Computed properties of Zn2Hg2SeTe3 (Pmm2)

Zn2Hg2SeTe3 was derived from Cd2Hg2SeTe3 (Pmm2; itself made from HgTe by substitution) by replacing Cd by Zn.

PBE: plane-wave DFT (VASP), gave the structure
SevenNet-0: machine-learned potential, relaxed for itself
TASK: meta-GGA DFT (GPAW), at the PBE geometry

Computing times, on virtual CPUs of a shared server
Method | k-points | One run
PBE (VASP) | 5×3×4 | not given
TASK (GPAW) | 5×3×4 | 5.8 min on 8 CPUs
SevenNet-0 | n/a | under 1 s on 1 CPU
One run is the wall time to compute the 8-atom cell from scratch, at fixed geometry with those k-points, plus any analysis of its bands, orbitals and charges, which differs between methods.

Spin-orbit coupling is left out of the properties listed below, though the crystal holds Hg and Te.

The crystal is orthorhombic, Pmm2 (No. 25), with a = 4.440 Å, b = 8.937 Å, c = 6.344 Å. Its sites are Se 1c (1/2, 0, 0.774); Zn 1a (0, 0, 0.977), 1b (0, 1/2, 0.008); Te 2g (0, 0.244, 0.226), 1d (1/2, 1/2, 0.771); Hg 2h (1/2, 0.240, 0.509). Hg has 1 Se at 2.73 and 3 Te at 2.85 to 2.86 Å.

At 0 K, SevenNet-0 finds no imaginary vibration in a supercell of 32 atoms.

Method | Band gap (eV) | Formation energy (eV/atom) | Volume per atom (Å³) | Bulk modulus (GPa)
PBE | 0.00 | −0.323 | 31.47 | n/a
SevenNet-0 | n/a | −0.353 | 31.51 | 41
TASK | 0.76 | n/a | n/a | n/a

It has no band gap in PBE.